Relaxed structures: RuO2

Films of RuO2 were cut with (001) or (110) faces. Each has the bulk's composition, and bare surfaces. The in-plane lattice was held at the bulk's, and all atoms relaxed.

RuO2 (C2/m), relaxed in vdW-DF-C09 (SIESTA):
{"group": "C2/m", "cell": {"a": 13.805, "b": 3.096, "c": 4.647, "beta": 95.45}, "sites": [["O", "4i", 0.0669, 0.5, 0.8404], ["O", "4i", 0.0914, 0, 0.343], ["O", "4i", 0.2346, 0, 0.7043], ["Ru", "2a", 0, 0, 0], ["Ru", "4i", 0.1549, 0.5, 0.5455]]}

The (001) surface of RuO2 (C2/m), 10.8 Å film, relaxed in r2SCAN (our DFT code):
21
Lattice="3.0937 0 0 -1.5468 6.967 0 0 0 23.8713" pbc="T T F"
O 1.547 0.352 6.424
Ru 1.547 6.707 7.32
O 0 5.624 8.087
O 1.547 3.284 8.699
O 0 0.846 8.849
Ru 0 4.308 9.465
Ru 1.547 1.635 9.787
O 1.547 5.095 10.401
O 0 2.649 10.557
O 1.547 0.281 11.143
Ru 1.547 6.29 11.936
O 0 5.331 12.729
O 1.547 2.964 13.314
O 0 0.517 13.47
Ru 0 3.977 14.085
Ru 1.547 1.304 14.407
O 1.547 4.766 15.022
O 0 2.328 15.173
O 0 6.955 15.785
Ru 1.547 5.872 16.551
O 0 5.26 17.447

The (001) surface of RuO2 (C2/m), 10.8 Å film, relaxed in PBEsol (our DFT code):
21
Lattice="3.0772 0 0 -1.5386 6.9276 0 0 0 23.8713" pbc="T T F"
O 1.539 0.379 6.425
Ru 1.539 6.696 7.324
O 0 5.613 8.067
O 1.539 3.278 8.698
O 0 0.852 8.868
Ru 0 4.302 9.452
Ru 1.539 1.639 9.8
O 1.539 5.085 10.386
O 0 2.656 10.562
O 1.539 0.288 11.157
Ru 1.539 6.254 11.936
O 0 5.292 12.714
O 1.539 2.925 13.309
O 0 0.496 13.486
Ru 0 3.941 14.072
Ru 1.539 1.279 14.42
O 1.539 4.728 15.003
O 0 2.303 15.173
O 0 6.895 15.804
Ru 1.539 5.812 16.547
O 0 5.201 17.446

The (001) surface of RuO2 (C2/m), 10.8 Å film, relaxed in vdW-DF-C09 (SIESTA):
21
Lattice="3.0958 0 0 -1.5479 6.9001 0 0 0 23.8713" pbc="T T F"
O 1.548 0.578 6.477
Ru 1.548 6.786 7.331
O 0 5.658 8.006
O 1.548 3.293 8.671
O 0 0.885 8.943
Ru 0 4.342 9.406
Ru 1.548 1.697 9.86
O 1.548 5.147 10.322
O 0 2.739 10.61
O 1.548 0.34 11.222
Ru 1.548 6.229 11.936
O 0 5.218 12.649
O 1.548 2.82 13.261
O 0 0.411 13.549
Ru 0 3.861 14.012
Ru 1.548 1.216 14.466
O 1.548 4.673 14.928
O 0 2.266 15.2
O 0 6.8 15.865
Ru 1.548 5.672 16.54
O 0 4.98 17.394

The (110) surface of RuO2 (C2/m), 9.0 Å film, relaxed in r2SCAN (our DFT code):
27
Lattice="4.6462 0.0154 0 -0.4771 7.1207 0 0 0 21.6225" pbc="T T F"
O 0.448 6.534 6.517
Ru 1.945 5.511 6.883
O 2.962 4.007 7.1
O 1.435 1.924 7.618
Ru 0.159 0.651 7.806
O 2.773 6.639 8.127
O 1.15 4.741 8.479
Ru 2.342 3.107 8.723
O 3.81 1.897 9.083
O 0.865 0.108 9.533
Ru 1.865 6.056 9.828
O 3.021 4.476 10.071
O 1.46 2.61 10.478
Ru 0.004 1.345 10.811
O 3.195 0.096 11.144
O 1.157 5.351 11.551
Ru 2.313 3.771 11.795
O 3.79 2.598 12.09
O 0.845 0.81 12.54
Ru 1.836 6.72 12.899
O 3.028 5.086 13.144
O 1.405 3.188 13.496
Ru 4.496 2.055 13.817
O 3.22 0.783 14.004
O 1.216 5.82 14.522
Ru 2.233 4.316 14.74
O 3.73 3.293 15.106

The (110) surface of RuO2 (C2/m), 9.0 Å film, relaxed in PBEsol (our DFT code):
27
Lattice="4.6534 0.0002 0 -0.5011 7.0787 0 0 0 21.6225" pbc="T T F"
O 0.442 6.505 6.579
Ru 1.927 5.465 6.886
O 2.963 3.976 7.143
O 1.427 1.904 7.644
Ru 0.137 0.64 7.826
O 2.743 6.595 8.147
O 1.137 4.694 8.489
Ru 2.346 3.079 8.739
O 3.813 1.878 9.097
O 0.854 0.096 9.554
Ru 1.835 6.011 9.826
O 3.009 4.444 10.077
O 1.465 2.587 10.479
Ru 0 1.337 10.811
O 3.188 0.088 11.143
O 1.143 5.309 11.545
Ru 2.318 3.742 11.797
O 3.8 2.579 12.069
O 0.841 0.796 12.525
Ru 1.807 6.674 12.883
O 3.015 5.06 13.134
O 1.409 3.158 13.476
Ru -0.137 2.035 13.797
O 3.227 0.771 13.978
O 1.189 5.777 14.48
Ru 2.226 4.288 14.736
O 3.711 3.248 15.044

The (110) surface of RuO2 (C2/m), 9.0 Å film, relaxed in vdW-DF-C09 (SIESTA):
27
Lattice="4.6465 -0.0523 0 -0.5807 7.0477 0 0 0 21.6225" pbc="T T F"
O 0.289 6.416 6.567
Ru 1.794 5.373 6.856
O 2.946 3.95 7.135
O 1.454 1.842 7.608
Ru 0.103 0.624 7.806
O 2.574 6.551 8.122
O 1.031 4.585 8.486
Ru 2.35 3.036 8.737
O 3.833 1.85 9.086
O 0.787 0.043 9.546
Ru 1.708 5.939 9.82
O 2.995 4.437 10.063
O 1.494 2.53 10.482
Ru -0.015 1.33 10.811
O 3.122 0.078 11.14
O 1.041 5.219 11.559
Ru 2.327 3.717 11.802
O 3.83 2.565 12.076
O 0.783 0.758 12.536
Ru 1.686 6.62 12.886
O 3.005 5.071 13.136
O 1.461 3.105 13.501
Ru -0.133 2.036 13.816
O 3.162 0.767 14.015
O 1.09 5.706 14.487
Ru 2.242 4.283 14.766
O 3.746 3.24 15.056
